Relaxed structures: NbP

Biaxial strain was applied to NbP in the (100) plane. Positive strain is tensile. The atoms and the rest of the lattice relaxed, so that the only stress is the imposed one.

NbP (Pnma), +1.2% biaxial strain in the (100) plane, relaxed in PBEsol (VASP):
{"group": "Pnma", "cell": {"a": 5.894, "b": 3.335, "c": 6.526}, "sites": [["Nb", "4c", 0.0049, 0.25, 0.6936], ["P", "4c", 0.1971, 0.25, 0.067]]}

NbP (Pnma), +2.4% biaxial strain in the (100) plane, relaxed in PBEsol (VASP):
{"group": "Pnma", "cell": {"a": 5.838, "b": 3.375, "c": 6.603}, "sites": [["Nb", "4c", 0.0046, 0.25, 0.6934], ["P", "4c", 0.1962, 0.25, 0.0677]]}

NbP (Pnma), +3.6% biaxial strain in the (100) plane, relaxed in PBEsol (VASP):
{"group": "Pnma", "cell": {"a": 5.788, "b": 3.415, "c": 6.681}, "sites": [["Nb", "4c", 0.0041, 0.25, 0.6938], ["P", "4c", 0.1962, 0.25, 0.0685]]}

NbP (Pnma), +3.6% biaxial strain in the (100) plane, other dimensions held, relaxed in PBEsol (VASP):
{"group": "Pnma", "cell": {"a": 5.963, "b": 3.415, "c": 6.681}, "sites": [["Nb", "4c", 0.0026, 0.25, 0.6946], ["P", "4c", 0.2036, 0.25, 0.0704]]}
